Crystal record: WMoSe2S2 (P-6m2)

WMoSe2S2 was derived from WMoS4 (P-6m2; itself made from WS2 by substitution) by making a 2 + 2 superlattice of S and Se (0001) planes.

Structure relaxed by PBE+D3(BJ) in our DFT code. Also run on that structure: the hybrid HSE03 (VASP). Relaxed separately: the machine-learned potential PET-OMAD-S+D3(BJ).

Computing times, on virtual CPUs of a shared Intel Xeon (Granite Rapids) server
Method | k-points | One run
PBE+D3(BJ) (our DFT code) | 10×10×2 | 27 s on 1 CPU
SCAN (GPAW) | 10×10×2 | not given
HSE03 (VASP) | 6×6×1 | not given
PET-OMAD-S+D3(BJ) | n/a | under 1 s on 1 CPU
One run is the wall time to compute the 6-atom cell from scratch, at fixed geometry with those k-points, plus any analysis of its bands, orbitals and charges, which differs between methods.

Spin-orbit coupling is left out of the properties listed below, though the crystal holds W. The formation energy's elemental references include the S8 molecule.

{"space_group": "P-6m2 (No. 187)", "abc_angstrom": [3.214, 3.214, 12.419], "angles": [90, 90, 120], "sites": [["Se", "2i", 0.6667, 0.3333, 0.3623], ["S", "2g", 0, 0, 0.1244], ["Mo", "1e", 0.6667, 0.3333, 0], ["W", "1b", 0, 0, 0.5]]}

Band gap (eV): PBE+D3(BJ) gives 0.58, HSE03 gives 0.86
Formation energy (eV/atom): PBE+D3(BJ) gives −0.777, PET-OMAD-S+D3(BJ) gives −0.826
Volume per atom (Å³): PBE+D3(BJ) gives 18.51, PET-OMAD-S+D3(BJ) gives 17.48
Bulk modulus (GPa): PBE+D3(BJ) gives 60, PET-OMAD-S+D3(BJ) gives 79
Harmonic-mean electron mass (m_e): PBE+D3(BJ) gives 0.630

In PBE+D3(BJ) the gap is indirect; the valence edge is mainly W d and Mo d; the conduction edge is mainly Mo d. The tight-binding model GFN1-xTB disagrees on the harmonic-mean electron mass, giving 0.827 m_e.

At 0 K, PBE+D3(BJ) finds no imaginary vibration at the zone centre.